Relaxed structures: GaTe

In GaTe, one Te atom in 16 was replaced by Mg, Ge or Pt. All runs used one cell of 32 atoms, in which the atoms and the lattice relaxed.

Mg substituting for Te in GaTe (P63/mmc), 1 in 16, relaxed in r2SCAN+D3(BJ):
{"group": "P3m1", "cell": {"a": 8.113, "c": 16.562}, "sites": [["Ga", "1a", 0, 0, 0.1773], ["Ga", "1a", 0, 0, 0.3226], ["Ga", "1c", "2/3", "1/3", 0.6725], ["Ga", "1c", "2/3", "1/3", 0.8187], ["Ga", "3d", 0.0017, 0.5008, 0.1839], ["Ga", "3d", 0.1498, 0.2996, 0.6702], ["Ga", "3d", 0.1623, 0.3246, 0.818], ["Ga", "3d", 0.5018, 0.0035, 0.331], ["Mg", "1a", 0, 0, 0.5594], ["Te", "1a", 0, 0, 0.9018], ["Te", "1c", "2/3", "1/3", 0.1091], ["Te", "1c", "2/3", "1/3", 0.4078], ["Te", "3d", 0.0009, 0.5005, 0.8929], ["Te", "3d", 0.0047, 0.5023, 0.6023], ["Te", "3d", 0.1629, 0.3257, 0.4062], ["Te", "3d", 0.1686, 0.3371, 0.1059]]}

Mg substituting for Te in GaTe (P63/mmc), 1 in 16, relaxed in rVV10:
{"group": "P3m1", "cell": {"a": 8.303, "c": 16.641}, "sites": [["Ga", "1a", 0, 0, 0.1739], ["Ga", "1a", 0, 0, 0.3218], ["Ga", "1c", "2/3", "1/3", 0.6729], ["Ga", "1c", "2/3", "1/3", 0.8217], ["Ga", "3d", 0.0014, 0.5007, 0.1805], ["Ga", "3d", 0.1517, 0.3034, 0.671], ["Ga", "3d", 0.1628, 0.3255, 0.8221], ["Ga", "3d", 0.5018, 0.0036, 0.3304], ["Mg", "1a", 0, 0, 0.5579], ["Te", "1a", 0, 0, 0.9064], ["Te", "1c", "2/3", "1/3", 0.1041], ["Te", "1c", "2/3", "1/3", 0.4087], ["Te", "3d", 0.0034, 0.5017, 0.6002], ["Te", "3d", 0.1626, 0.3251, 0.4073], ["Te", "3d", 0.1685, 0.3369, 0.1012], ["Te", "3d", 0.5004, 0.0007, 0.8981]]}

Ge substituting for Te in GaTe (P63/mmc), 1 in 16, relaxed in r2SCAN+D3(BJ):
{"group": "P3m1", "cell": {"a": 8.159, "c": 16.688}, "sites": [["Ga", "1a", 0, 0, 0.178], ["Ga", "1a", 0, 0, 0.3231], ["Ga", "1c", "2/3", "1/3", 0.6745], ["Ga", "1c", "2/3", "1/3", 0.82], ["Ga", "3d", 0.0004, 0.5002, 0.3252], ["Ga", "3d", 0.0006, 0.5003, 0.1796], ["Ga", "3d", 0.1627, 0.3255, 0.6702], ["Ga", "3d", 0.165, 0.3301, 0.818], ["Ge", "1a", 0, 0, 0.6298], ["Te", "1a", 0, 0, 0.8958], ["Te", "1c", "2/3", "1/3", 0.1049], ["Te", "1c", "2/3", "1/3", 0.3992], ["Te", "3d", 0.0008, 0.5004, 0.6017], ["Te", "3d", 0.0008, 0.5004, 0.893], ["Te", "3d", 0.1654, 0.3309, 0.3998], ["Te", "3d", 0.1671, 0.3342, 0.1042]]}

Ge substituting for Te in GaTe (P63/mmc), 1 in 16, relaxed in rVV10:
{"group": "P3m1", "cell": {"a": 8.346, "c": 16.631}, "sites": [["Ga", "1a", 0, 0, 0.1761], ["Ga", "1a", 0, 0, 0.3248], ["Ga", "1c", "2/3", "1/3", 0.6735], ["Ga", "1c", "2/3", "1/3", 0.8227], ["Ga", "3d", 0.0004, 0.5002, 0.3271], ["Ga", "3d", 0.0007, 0.5003, 0.1777], ["Ga", "3d", 0.1604, 0.3208, 0.668], ["Ga", "3d", 0.1647, 0.3295, 0.8199], ["Ge", "1a", 0, 0, 0.6188], ["Te", "1a", 0, 0, 0.9], ["Te", "1c", "2/3", "1/3", 0.1012], ["Te", "1c", "2/3", "1/3", 0.4028], ["Te", "3d", 0.0009, 0.5005, 0.8972], ["Te", "3d", 0.001, 0.5005, 0.5994], ["Te", "3d", 0.1652, 0.3304, 0.4037], ["Te", "3d", 0.1671, 0.3342, 0.1004]]}

Pt substituting for Te in GaTe (P63/mmc), 1 in 16, relaxed in r2SCAN+D3(BJ):
{"group": "P3m1", "cell": {"a": 8.078, "c": 16.681}, "sites": [["Ga", "1a", 0, 0, 0.1796], ["Ga", "1a", 0, 0, 0.3244], ["Ga", "1c", "2/3", "1/3", 0.6718], ["Ga", "1c", "2/3", "1/3", 0.8162], ["Ga", "3d", 0.001, 0.5005, 0.3285], ["Ga", "3d", 0.0017, 0.5009, 0.183], ["Ga", "3d", 0.1498, 0.2996, 0.671], ["Ga", "3d", 0.1613, 0.3226, 0.8171], ["Pt", "1a", 0, 0, 0.5953], ["Te", "1a", 0, 0, 0.9012], ["Te", "1c", "2/3", "1/3", 0.1079], ["Te", "1c", "2/3", "1/3", 0.4026], ["Te", "3d", 0.0021, 0.501, 0.8901], ["Te", "3d", 0.0023, 0.5011, 0.601], ["Te", "3d", 0.1642, 0.3284, 0.4042], ["Te", "3d", 0.1676, 0.3353, 0.1056]]}

Pt substituting for Te in GaTe (P63/mmc), 1 in 16, relaxed in rVV10:
{"group": "P3m1", "cell": {"a": 8.269, "c": 16.624}, "sites": [["Ga", "1a", 0, 0, 0.1768], ["Ga", "1a", 0, 0, 0.3253], ["Ga", "1c", "2/3", "1/3", 0.6701], ["Ga", "1c", "2/3", "1/3", 0.8182], ["Ga", "3d", 0.0017, 0.5008, 0.3303], ["Ga", "3d", 0.0021, 0.501, 0.1809], ["Ga", "3d", 0.1494, 0.2987, 0.6692], ["Ga", "3d", 0.1615, 0.3229, 0.8191], ["Pt", "1a", 0, 0, 0.5919], ["Te", "1a", 0, 0, 0.9051], ["Te", "1c", "2/3", "1/3", 0.1042], ["Te", "1c", "2/3", "1/3", 0.4053], ["Te", "3d", 0.002, 0.501, 0.894], ["Te", "3d", 0.0027, 0.5013, 0.5983], ["Te", "3d", 0.1636, 0.3271, 0.4078], ["Te", "3d", 0.1679, 0.3357, 0.1014]]}
